V5ReRu4 (P4/mmm)

V5ReRu4 was derived from V5CrRu4 (P4/mmm) by replacing Cr by Re.

How was it computed?
We optimised the atoms and lattice with plane-wave r2SCAN, keeping the symmetry. For comparison we relaxed it with the hybrid HSE06, PBEsol and the machine-learned potential MACE-MPA-0.

Computing times, on virtual CPUs of a shared AMD EPYC server
Method | k-points | One run
r2SCAN | 10×10×2 | 56 s on 1 CPU
PBEsol | 10×10×2 | 57 s on 1 CPU
r2SCAN+rVV10 | 10×10×2 | 40 s on 1 CPU
HSE06 | 10×10×2 | 2.1 min on 6 CPUs
MACE-MPA-0 | n/a | under 1 s on 1 CPU
One run is the wall time to compute the 10-atom cell from scratch, at fixed geometry with those k-points, plus any analysis of its bands, orbitals and charges, which differs between methods.

HSE06 tends to make a metal's bands too wide and its moments too large, so a GGA is often nearer to measurement. The density of states is a broadened average over interpolated bands, and can be 20% or more from the value at the Fermi level itself.

Where are the atoms?
The crystal is tetragonal (P4/mmm). Its primitive cell in POSCAR format:
V5ReRu4
1.0
2.9951 0 0
0 2.9951 0
0 0 14.9581
V Re Ru
5 1 4
Direct
0 0 0
0 0 0.1995
0 0 0.8005
0 0 0.4013
0 0 0.5987
0.5 0.5 0.5
0.5 0.5 0.099
0.5 0.5 0.901
0.5 0.5 0.2972
0.5 0.5 0.7028

What is known of its stability?
At 0 K, PBEsol finds no imaginary vibration at the zone centre, though HSE06 finds it unstable, with imaginary vibration at the zone centre (down to 74i cm⁻¹).

What does the calculation predict?
Property | r2SCAN | HSE06 | PBEsol | MACE-MPA-0
Formation energy (eV/atom) | −0.323 | −0.390 | −0.254 | −0.260
Volume per atom (Å³) | 13.42 | 13.21 | 13.21 | 13.70
Bulk modulus (GPa) | 276 | n/a | 280 | 232
Density of states at E_F (states/eV per atom) | 1.34 | 1.00 | 1.38 | n/a
Shear modulus (GPa) | 106 | n/a | 106 | 72
Debye temperature from elasticity (K) | 448 | n/a | 446 | 372
Highest phonon at Γ (cm⁻¹) | n/a | n/a | 288 | 289

It has no band gap in r2SCAN, and the states at the Fermi level are mainly V d and Ru d. It has none in HSE06 either.